Relaxed structures: RuFe2Ni

Hydrostatic pressure was applied to RuFe2Ni. The atoms and the lattice relaxed at each pressure.

RuFe2Ni (P4/mmm), at 5 GPa, spin-polarized, relaxed in PBE:
{"group": "P4/mmm", "cell": {"a": 3.001, "c": 5.261}, "sites": [["Fe", "2g", 0, 0, 0.2338], ["Ni", "1c", 0.5, 0.5, 0], ["Ru", "1d", 0.5, 0.5, 0.5]]}

RuFe2Ni (P4/mmm), at 10 GPa, spin-polarized, relaxed in PBE:
{"group": "P4/mmm", "cell": {"a": 2.981, "c": 5.212}, "sites": [["Fe", "2g", 0, 0, 0.2325], ["Ni", "1c", 0.5, 0.5, 0], ["Ru", "1d", 0.5, 0.5, 0.5]]}

RuFe2Ni (P4/mmm), at 15 GPa, spin-polarized, relaxed in PBE:
{"group": "P4/mmm", "cell": {"a": 2.962, "c": 5.174}, "sites": [["Fe", "2g", 0, 0, 0.2314], ["Ni", "1c", 0.5, 0.5, 0], ["Ru", "1d", 0.5, 0.5, 0.5]]}

RuFe2Ni (P4/mmm), at 20 GPa, spin-polarized, relaxed in PBE:
{"group": "P4/mmm", "cell": {"a": 2.944, "c": 5.143}, "sites": [["Fe", "2g", 0, 0, 0.2303], ["Ni", "1c", 0.5, 0.5, 0], ["Ru", "1d", 0.5, 0.5, 0.5]]}
